Relaxed structures: Au8Al3

In Au8Al3, one Al atom in 12 (site 3 of 3) was replaced by Si, Ge or Pb. All runs used one cell of 44 atoms, in which the atoms and the lattice relaxed.

Au8Al3 (R-3c), relaxed in r2SCAN:
{"group": "R-3c", "cell": {"a": 7.775, "c": 42.255}, "sites": [["Al", "6b", 0, 0, 0], ["Al", "12c", 0, 0, 0.1562], ["Al", "18e", 0, 0.317, 0.25], ["Au", "12c", 0, 0, 0.063], ["Au", "12c", 0, 0, 0.2175], ["Au", "36f", 0.0001, 0.2607, 0.1143], ["Au", "36f", 0.0002, 0.3537, 0.6496]]}

Au8Al3 (R-3c), relaxed in PBEsol:
{"group": "R-3c", "cell": {"a": 7.728, "c": 41.885}, "sites": [["Al", "6b", 0, 0, 0], ["Al", "12c", 0, 0, 0.1553], ["Al", "18e", 0, 0.316, 0.75], ["Au", "12c", 0, 0, 0.0646], ["Au", "12c", 0, 0, 0.2172], ["Au", "36f", 0.0006, 0.3542, 0.3505], ["Au", "36f", 0.0019, 0.2691, 0.6148]]}

Si substituting for Al (site 3 of 3) in Au8Al3 (R-3c), 1 in 12, relaxed in r2SCAN:
{"group": "C2", "cell": {"a": 13.429, "b": 7.818, "c": 14.713, "beta": 106.95}, "sites": [["Al", "2a", 0, 0.0655, 0], ["Al", "4c", 0.0886, 0.7539, 0.2802], ["Al", "4c", 0.0989, 0.2514, 0.7821], ["Al", "4c", 0.1575, 0.5918, 0.0005], ["Al", "4c", 0.1587, 0.4043, 0.4985], ["Al", "4c", 0.2418, 0.2513, 0.2406], ["Au", "4c", 0.0041, 0.3798, 0.906], ["Au", "4c", 0.0054, 0.6189, 0.4073], ["Au", "4c", 0.0292, 0.7502, 0.0971], ["Au", "4c", 0.0413, 0.2588, 0.5983], ["Au", "4c", 0.0691, 0.0709, 0.2012], ["Au", "4c", 0.0848, 0.928, 0.6966], ["Au", "4c", 0.0965, 0.3935, 0.2998], ["Au", "4c", 0.1025, 0.6027, 0.7999], ["Au", "4c", 0.1262, 0.009, 0.4147], ["Au", "4c", 0.1392, 0.9857, 0.906], ["Au", "4c", 0.1844, 0.2495, 0.0544], ["Au", "4c", 0.1953, 0.7434, 0.5693], ["Au", "4c", 0.2196, 0.5792, 0.1997], ["Au", "4c", 0.2307, 0.8855, 0.0945], ["Au", "4c", 0.2308, 0.4337, 0.6976], ["Au", "4c", 0.2436, 0.1226, 0.5937], ["Si", "2b", 0, 0.906, 0.5]]}

Si substituting for Al (site 3 of 3) in Au8Al3 (R-3c), 1 in 12, relaxed in PBEsol:
{"group": "C2", "cell": {"a": 13.363, "b": 7.753, "c": 14.596, "beta": 107.12}, "sites": [["Al", "2a", 0, 0.0627, 0], ["Al", "4c", 0.0897, 0.7528, 0.2833], ["Al", "4c", 0.0993, 0.2523, 0.7853], ["Al", "4c", 0.156, 0.5928, 0.0008], ["Al", "4c", 0.1581, 0.4066, 0.4992], ["Al", "4c", 0.2395, 0.2512, 0.2329], ["Au", "4c", 0.0016, 0.6145, 0.4065], ["Au", "4c", 0.005, 0.3816, 0.0969], ["Au", "4c", 0.0297, 0.7506, 0.0979], ["Au", "4c", 0.0407, 0.2526, 0.599], ["Au", "4c", 0.0678, 0.0684, 0.2024], ["Au", "4c", 0.0859, 0.9248, 0.6956], ["Au", "4c", 0.0993, 0.3902, 0.3023], ["Au", "4c", 0.0998, 0.6007, 0.7999], ["Au", "4c", 0.1276, 0.0125, 0.4123], ["Au", "4c", 0.1411, 0.9752, 0.9027], ["Au", "4c", 0.181, 0.2499, 0.0428], ["Au", "4c", 0.1933, 0.7469, 0.5682], ["Au", "4c", 0.2202, 0.5841, 0.2015], ["Au", "4c", 0.2265, 0.8953, 0.0969], ["Au", "4c", 0.2279, 0.4372, 0.6965], ["Au", "4c", 0.2411, 0.1217, 0.5933], ["Si", "2b", 0, 0.9134, 0.5]]}

Ge substituting for Al (site 3 of 3) in Au8Al3 (R-3c), 1 in 12, relaxed in r2SCAN:
{"group": "C2", "cell": {"a": 13.508, "b": 7.788, "c": 14.831, "beta": 107.96}, "sites": [["Al", "2a", 0, 0.0682, 0], ["Al", "4c", 0.0913, 0.2494, 0.7824], ["Al", "4c", 0.0944, 0.7484, 0.2809], ["Al", "4c", 0.1578, 0.4084, 0.5004], ["Al", "4c", 0.1583, 0.5908, 0.9998], ["Al", "4c", 0.2452, 0.7491, 0.7472], ["Au", "4c", 0.0043, 0.617, 0.4054], ["Au", "4c", 0.0051, 0.3817, 0.9077], ["Au", "4c", 0.0322, 0.2539, 0.5989], ["Au", "4c", 0.0333, 0.75, 0.0973], ["Au", "4c", 0.072, 0.929, 0.7053], ["Au", "4c", 0.0793, 0.075, 0.1957], ["Au", "4c", 0.0992, 0.6022, 0.8018], ["Au", "4c", 0.1035, 0.3932, 0.3018], ["Au", "4c", 0.1357, 0.9928, 0.9093], ["Au", "4c", 0.1417, 0.0144, 0.4036], ["Au", "4c", 0.186, 0.7509, 0.5598], ["Au", "4c", 0.1884, 0.2514, 0.0633], ["Au", "4c", 0.2231, 0.4207, 0.7037], ["Au", "4c", 0.2235, 0.5701, 0.1993], ["Au", "4c", 0.2347, 0.1216, 0.5922], ["Au", "4c", 0.2353, 0.8769, 0.0918], ["Ge", "2b", 0, 0.9378, 0.5]]}

Ge substituting for Al (site 3 of 3) in Au8Al3 (R-3c), 1 in 12, relaxed in PBEsol:
{"group": "C2", "cell": {"a": 13.423, "b": 7.737, "c": 14.71, "beta": 108.1}, "sites": [["Al", "2a", 0, 0.0682, 0], ["Al", "4c", 0.092, 0.2496, 0.7853], ["Al", "4c", 0.0958, 0.748, 0.2842], ["Al", "4c", 0.1565, 0.4085, 0.5009], ["Al", "4c", 0.1583, 0.5901, 0], ["Al", "4c", 0.2428, 0.7487, 0.7407], ["Au", "4c", 0.0014, 0.3843, 0.9065], ["Au", "4c", 0.0034, 0.6152, 0.5972], ["Au", "4c", 0.0308, 0.2525, 0.5997], ["Au", "4c", 0.0337, 0.7501, 0.0983], ["Au", "4c", 0.0702, 0.9307, 0.7047], ["Au", "4c", 0.081, 0.0753, 0.195], ["Au", "4c", 0.1009, 0.6047, 0.8035], ["Au", "4c", 0.1017, 0.3957, 0.3014], ["Au", "4c", 0.1351, 0.9871, 0.9081], ["Au", "4c", 0.1433, 0.0249, 0.4008], ["Au", "4c", 0.1827, 0.7526, 0.5492], ["Au", "4c", 0.1882, 0.2508, 0.0622], ["Au", "4c", 0.2222, 0.4171, 0.7038], ["Au", "4c", 0.2231, 0.5671, 0.1983], ["Au", "4c", 0.2298, 0.1136, 0.5946], ["Au", "4c", 0.2327, 0.8793, 0.0925], ["Ge", "2b", 0, 0.9402, 0.5]]}

Pb substituting for Al (site 3 of 3) in Au8Al3 (R-3c), 1 in 12, relaxed in r2SCAN:
{"group": "C2", "cell": {"a": 13.528, "b": 7.876, "c": 14.974, "beta": 108.41}, "sites": [["Al", "2a", 0, 0.0713, 0], ["Al", "4c", 0.0853, 0.2495, 0.782], ["Al", "4c", 0.0951, 0.7352, 0.2781], ["Al", "4c", 0.1545, 0.4125, 0.4959], ["Al", "4c", 0.1567, 0.5858, 0.0001], ["Al", "4c", 0.2355, 0.7433, 0.7376], ["Au", "4c", 0, 0.6354, 0.4007], ["Au", "4c", 0.0025, 0.3879, 0.9081], ["Au", "4c", 0.0363, 0.7557, 0.0968], ["Au", "4c", 0.0395, 0.2885, 0.6005], ["Au", "4c", 0.066, 0.935, 0.7156], ["Au", "4c", 0.0815, 0.0843, 0.1924], ["Au", "4c", 0.0991, 0.6007, 0.8052], ["Au", "4c", 0.1083, 0.3887, 0.3079], ["Au", "4c", 0.1355, 0.0009, 0.9128], ["Au", "4c", 0.1529, 0.9945, 0.3966], ["Au", "4c", 0.1902, 0.2478, 0.0708], ["Au", "4c", 0.1904, 0.7418, 0.5554], ["Au", "4c", 0.222, 0.5551, 0.1983], ["Au", "4c", 0.2283, 0.1224, 0.5914], ["Au", "4c", 0.2315, 0.4047, 0.7226], ["Au", "4c", 0.2425, 0.8621, 0.0852], ["Pb", "2b", 0, 0.9652, 0.5]]}

Pb substituting for Al (site 3 of 3) in Au8Al3 (R-3c), 1 in 12, relaxed in PBEsol:
{"group": "C2", "cell": {"a": 13.458, "b": 7.8, "c": 14.795, "beta": 108.45}, "sites": [["Al", "2b", 0, 0.5736, 0.5], ["Al", "4c", 0.0879, 0.7506, 0.2871], ["Al", "4c", 0.0975, 0.2398, 0.7832], ["Al", "4c", 0.1543, 0.9108, 0.0027], ["Al", "4c", 0.1574, 0.0894, 0.5], ["Al", "4c", 0.235, 0.2466, 0.2352], ["Au", "4c", 0.0014, 0.8903, 0.5936], ["Au", "4c", 0.0073, 0.1178, 0.1006], ["Au", "4c", 0.0304, 0.7641, 0.1024], ["Au", "4c", 0.0359, 0.2543, 0.5982], ["Au", "4c", 0.0655, 0.4337, 0.2144], ["Au", "4c", 0.0847, 0.5815, 0.6912], ["Au", "4c", 0.0997, 0.1035, 0.3056], ["Au", "4c", 0.1069, 0.8924, 0.8043], ["Au", "4c", 0.1348, 0.4936, 0.412], ["Au", "4c", 0.1468, 0.5169, 0.8949], ["Au", "4c", 0.1901, 0.2463, 0.0469], ["Au", "4c", 0.1905, 0.7523, 0.5657], ["Au", "4c", 0.224, 0.0606, 0.6982], ["Au", "4c", 0.2241, 0.9093, 0.211], ["Au", "4c", 0.2257, 0.6136, 0.0942], ["Au", "4c", 0.2364, 0.3731, 0.5907], ["Pb", "2a", 0, 0.4457, 0]]}
